Relaxed structures: PdSi

Films of PdSi were cut with (001), (100), (110) or (101) faces. Each has the bulk's composition, and bare surfaces. The in-plane lattice was held at the bulk's, and all atoms relaxed.

The (100) surface of PdSi (P4/nmm), 13.6 Å film, relaxed in PBE (GPAW):
16
Lattice="3.3976 0 0 0 5.0413 0 0 0 24.8816" pbc="T T F"
Si 1.699 0.77 6.598
Pd 1.699 3.312 6.659
Si 0 4.227 8.107
Pd 0 1.649 8.264
Si 1.699 0.794 9.916
Pd 1.699 3.381 9.928
Pd 0 1.682 11.603
Si 0 4.252 11.587
Si 1.699 0.79 13.295
Pd 1.699 3.359 13.279
Pd 0 1.66 14.953
Si 0 4.248 14.966
Pd 1.699 3.392 16.618
Si 1.699 0.814 16.774
Pd 0 1.729 18.223
Si 0 4.271 18.283

The (110) surface of PdSi (P4/nmm), 9.6 Å film, relaxed in PBE (GPAW):
16
Lattice="5.0413 0 0 0 4.8049 0 0 0 20.2013" pbc="T T F"
Si 0.842 0 6.53
Pd 3.378 0 6.496
Pd 1.664 2.402 6.496
Si 4.199 2.402 6.53
Si 4.236 0 8.779
Si 0.805 2.402 8.779
Pd 1.637 0 8.983
Pd 3.404 2.402 8.983
Pd 3.404 0 11.219
Pd 1.637 2.402 11.219
Si 0.805 0 11.422
Si 4.236 2.402 11.422
Pd 1.664 0 13.705
Si 4.199 0 13.671
Si 0.842 2.402 13.671
Pd 3.378 2.402 13.705

The (101) surface of PdSi (P4/nmm), 11.3 Å film, relaxed in PBE (GPAW):
16
Lattice="6.0793 0 0 0 3.3976 0 0 0 23.742" pbc="T T F"
Si 4.319 1.699 6.721
Pd 2.722 0 7.47
Pd 0.353 1.699 7.985
Si 4.881 0 8.728
Si 2.484 1.699 9.306
Pd 0.849 0 10.294
Pd 4.564 1.699 10.665
Si 2.946 0 11.587
Si 0.679 1.699 12.155
Pd 5.14 0 13.077
Pd 2.775 1.699 13.447
Si 1.14 0 14.436
Si 4.823 1.699 15.014
Pd 3.272 0 15.756
Pd 0.902 1.699 16.272
Si 5.385 0 17.021
